Relaxed structures: Pb2ZrTiO6

The amount of Cl in Pb2ZrTiO6 was varied, by putting it in place of one O atom (next to 1 Zr) in cells of 20 and 10 atoms. In each cell the atoms and the lattice relaxed.

Cl substituting for O (next to 1 Zr) in Pb2ZrTiO6 (P4mm), 8.33% Cl, relaxed in PBE (Quantum ESPRESSO):
{"group": "I4mm", "cell": {"a": 8.048, "c": 9.869}, "sites": [["Cl", "2a", 0, 0, 0.9281], ["O", "2a", 0, 0, 0.4551], ["O", "4b", 0, 0.5, 0.4124], ["O", "8d", 0, 0.2489, 0.1852], ["O", "8d", 0, 0.2606, 0.6736], ["Pb", "8c", 0.2438, 0.2438, 0.0309], ["Ti", "4b", 0, 0.5, 0.2367], ["Zr", "2a", 0, 0, 0.2522], ["Zr", "2a", 0, 0, 0.6683]]}

Cl substituting for O (next to 1 Zr) in Pb2ZrTiO6 (P4mm), 16.7% Cl, relaxed in PBE (Quantum ESPRESSO):
10
Lattice="0 0 6.8437 5.4495 0 0 0 5.4495 0" pbc="T T T"
Cl 2.725 2.725 1.119
O 0 0 2.105
Zr 2.725 2.725 3.604
Ti 0 0 3.762
O 1.379 1.379 4.359
O 4.07 1.379 4.359
O 1.379 4.07 4.359
O 4.07 4.07 4.359
Pb 2.725 0 5.968
Pb 0 2.725 5.968
